Y5SiS4 (I4/m)

Y5SiS4 was built from Sc5SiS4 (I4/m) by replacing Sc by Y.

PBEsol: plane-wave DFT (our DFT code), gave the structure
HSE06: hybrid DFT (our DFT code), relaxed for itself
PET-OMAD-S: machine-learned potential, relaxed for itself
r2SCAN: meta-GGA DFT (VASP), relaxed for itself

Computing times, on virtual CPUs of a shared AMD EPYC server
Method | k-points | One run
PBEsol (our DFT code) | 7×7×7 | 42 s on 1 CPU
rMS-RPBEl (VASP) | 7×7×7 | not given
r2SCAN (VASP) | 7×7×7 | not given
HSE06 (our DFT code) | 7×7×7 | 71 s on 8 CPUs
HISS (our DFT code) | 7×7×7 | 54 s on 8 CPUs
PET-OMAD-S | n/a | under 1 s on 1 CPU
One run is the wall time to compute the 10-atom cell from scratch, at fixed geometry with those k-points, plus any analysis of its bands, orbitals and charges, which differs between methods.

The formation energy's elemental references include the S8 molecule. HSE06 tends to make a metal's bands too wide and its moments too large, so a GGA is often nearer to measurement. The density of states is a broadened average over interpolated bands, and can be 20% or more from the value at the Fermi level itself.

The crystal is tetragonal (I4/m). Its primitive cell in POSCAR format:
Y5SiS4
1.0
-4.3742 4.3742 2.763
4.3742 -4.3742 2.763
4.3742 4.3742 -2.763
Si S Y
1 4 5
Direct
0.5 0.5 0
0.1004 0.6986 0.799
0.8996 0.3014 0.201
0.3014 0.1004 0.4017
0.6986 0.8996 0.5983
0 0 0
0.2005 0.4006 0.601
0.7995 0.5994 0.399
0.5994 0.2005 0.7999
0.4006 0.7995 0.2001

Property | PBEsol | HSE06 | PET-OMAD-S | r2SCAN
Formation energy (eV/atom) | −1.929 | −2.013 | −1.931 | −2.071
Volume per atom (Å³) | 21.15 | 21.76 | 21.14 | 21.98
Bulk modulus (GPa) | n/a | n/a | 89 | n/a
Density of states at E_F (states/eV per atom) | 0.37 | 0.32 | n/a | 0.37
Highest phonon at Γ (cm⁻¹) | 345 | n/a | 338 | n/a

It has no band gap in PBEsol, and the states at the Fermi level are mainly Y d. It has none in HSE06 or HISS either.

At 0 K, PBEsol finds no imaginary vibration at the zone centre.